Computed properties of IrRhPt2O8 (Immm)

IrRhPt2O8 was modelled from RhPtO4 (Cmmm; itself made from RhO2 by substitution) by replacing 50% of the Rh by Ir in an ordered pattern.

The geometry is from PBE (Quantum ESPRESSO, 45 Ry cutoff) under symmetry constraints. Single-point runs followed with SCAN (VASP). Values from the machine-learned potential MACE-MPA-0 follow a separate relaxation.

Computing times, on virtual CPUs of a shared server
Method | k-points | One run
PBE (Quantum ESPRESSO) | 7×7×7 | 4.1 min on 16 CPUs
SCAN (VASP) | 7×7×7 | not given
MACE-MPA-0 | n/a | under 1 s on 1 CPU
One run is the wall time to compute the 12-atom cell from scratch, at fixed geometry with those k-points, plus any analysis of its bands, orbitals and charges, which differs between methods.

The density of states is a broadened average over interpolated bands, and can be 20% or more from the value at the Fermi level itself. PBE often misses the gap of magnetic compounds like this one. The spins were started parallel, and another order may lie lower.

Property | Method and value
Formation energy (eV/atom) | PBE gives −0.610, MACE-MPA-0 gives −0.777
Spin moment per atom (μB) | PBE gives 0.05, SCAN gives 0.10
Volume per atom (Å³) | PBE gives 11.05, MACE-MPA-0 gives 11.16
Density of states within 0.4 eV of E_F (states/eV per atom) | PBE gives 0.55, SCAN gives 0.37

It has no band gap in PBE.

At 0 K, MACE-MPA-0 finds it unstable against strain. Its PBE energy of mixing from RhPtO4 and IrPtO4 in the Cmmm structure is −8 meV/atom.

data_IrRhPt2O8
_symmetry_space_group_name_H-M 'Immm'
_symmetry_Int_Tables_number 71
_cell_length_a 6.365
_cell_length_b 6.435
_cell_length_c 6.473
_cell_angle_alpha 90
_cell_angle_beta 90
_cell_angle_gamma 90
loop_
_atom_site_label
_atom_site_fract_x
_atom_site_fract_y
_atom_site_fract_z
O1 0.2487 0.3101 0
O2 0.5 0 0.1958
O3 0 0 0.1918
Ir1 0 0.5 0
Rh1 0 0 0.5
Pt1 0.2489 0 0